Crystal record: WRuO4 (P21/c)

This crystal was modelled from TiRuO4 (P21/c; itself made from RuO2 by substitution) by replacing Ti by W.

The geometry is from PBE (VASP, 520 eV cutoff) under symmetry constraints. Single-point runs followed with r2SCAN (our DFT code). Values from the machine-learned potential SevenNet-l3i5 follow a separate relaxation.

Computing times, on virtual CPUs of a shared Intel Xeon (Granite Rapids) server
Method | k-points | One run
PBE (VASP) | 7×7×7 | not given
r2SCAN (our DFT code) | 7×7×7 | 5.1 min on 2 CPUs
HSE06 (our DFT code) | 4×4×4 | 3.9 min on 2 CPUs
SevenNet-l3i5 | n/a | 1.4 s on 1 CPU
One run is the wall time to compute the 12-atom cell from scratch, at fixed geometry with those k-points, plus any analysis of its bands, orbitals and charges, which differs between methods.

The density of states is a broadened average over interpolated bands, and can be 20% or more from the value at the Fermi level itself.

Property | Method and value
Formation energy (eV/atom) | PBE gives −1.369
Volume per atom (Å³) | PBE gives 10.17, SevenNet-l3i5 gives 10.60
Bulk modulus (GPa) | SevenNet-l3i5 gives 261
Density of states within 0.4 eV of E_F (states/eV per atom) | PBE gives 0.71, r2SCAN gives 0.64

It has no band gap in PBE, and the states at the Fermi level are mainly Ru d and W d.

At 0 K, SevenNet-l3i5 finds no imaginary vibration at the zone centre.

The crystal is monoclinic, P21/c (No. 14), with a = 4.980 Å, b = 4.959 Å, c = 4.941 Å, β = 91.5°. Its sites are O 4e (0.147, 0.652, 0.157), 4e (0.337, 0.153, 0.143); W 2a (0, 0, 0); Ru 2d (1/2, 0, 1/2).